Magnetic moments of KNa4MnO4 (Pmn21)

The starting structure is that of Na5MnO4 (Pmn21), with the Na on one of its sites replaced by K.

Method
VASP relaxed the atoms and the lattice in PBE+U, with PBE PAW potentials (O, Na_pv, K_sv, Mn_pv), a 520 eV cutoff, Gaussian smearing of 0.05 eV, U = 3.9 eV on Mn d and 3×4×4 k-points along the computed cell's own vectors. r2SCAN was run once at that geometry, with no U, from the same starting spins. The spins are collinear and spin–orbit coupling is left out, so no moment has an orbital part. An atom's moment is the part within a sphere round it, so the atoms' moments needn't add up to the cell's. In a test, such moments on V to Ni lay typically 0.2 to 0.4 μB from measured ordered moments. In a test, a search of spin orders like the one below ended with antiparallel spins for three in four known antiferromagnets, and with parallel ones for seven in eight ferromagnets.

Computing times, on virtual CPUs of a shared Intel Xeon server
Method | k-points | Work | Runs | Total CPU time
PBE+U (VASP) | 3×4×4 | 1 cell of 20 atoms, relaxed | 3 | 46 min
r2SCAN (VASP) | 3×4×4 | 1 cell of 20 atoms, fixed geometry | 1 | 47 min
A total includes any relaxation, mostly from another method's geometry, and further runs for band edges, spin states, other properties or references, whose cells and meshes can differ.

The PBE+U formation energy is against the pure elements, each relaxed by the same method but with no U on Mn. It includes the fitted corrections of Wang et al. (2021) that the Materials Project uses: −0.687 eV for each O and −1.668 eV for each Mn. In a test on known compounds, such values lay typically 0.05 eV per atom from measured enthalpies, and over 0.18 in one case of ten. It doesn't show whether the crystal is stable against other compounds.

Structure
The crystal is orthorhombic (Pmn21). Its 20-atom cell in JSON:
{"lattice_angstrom": [[8.459, 0.0, 0.0], [0.0, 5.999, 0.0], [0.0, 0.0, 5.9963]], "species": ["O", "O", "O", "O", "O", "O", "O", "O", "Na", "Na", "Na", "Na", "Na", "Na", "Na", "Na", "K", "K", "Mn", "Mn"], "fractional": [[0.5, 0.8785, 0.6583], [0.0, 0.1215, 0.1583], [0.5, 0.2351, 0.1874], [0.0, 0.7649, 0.6874], [0.7092, 0.2634, 0.5856], [0.7908, 0.7366, 0.0856], [0.2092, 0.7366, 0.0856], [0.2908, 0.2634, 0.5856], [0.7009, 0.6155, 0.7443], [0.2009, 0.3845, 0.2443], [0.2991, 0.6155, 0.7443], [0.7991, 0.3845, 0.2443], [0.1701, 0.9398, 0.425], [0.8299, 0.9398, 0.425], [0.6701, 0.0602, 0.925], [0.3299, 0.0602, 0.925], [0.5, 0.6793, 0.2371], [0.0, 0.3207, 0.7371], [0.5, 0.1652, 0.5], [0.0, 0.8348, 0.0]]}

Spin moments in μB, in the same order of atoms:
PBE+U: 0.01 0.01 0.00 0.00 0.00 0.00 0.00 0.00 0.00 0.00 0.00 0.00 0.00 0.00 0.00 0.00 0.00 0.00 3.76 3.76
r2SCAN: 0.04 0.04 0.04 0.04 0.04 0.04 0.04 0.04 0.00 0.00 0.00 0.00 0.00 0.00 0.00 0.00 0.00 0.00 3.58 3.58

Results
Property | Method and value
Net spin moment of the 20-atom cell | PBE+U gives 8.00 μB, r2SCAN gives 8.00 μB
Formation energy | PBE+U gives −1.663 eV/atom
Volume | PBE+U gives 15.21 Å³ per atom

In PBE+U the state given has parallel spins, and a gap at the computed k-points. Its spins started with sizes of 5 μB on Mn. The crystal was first relaxed from a start with parallel spins, and one other pattern of signs was then tried at that geometry. The first state is the one given. The other had antiparallel spins that cancel, and lay 1 meV per atom of Mn above it. So small a difference leaves the true order open. The relaxation kept the symmetry of the atoms and their starting spins. Any distortions of under 0.02 Å were then averaged out.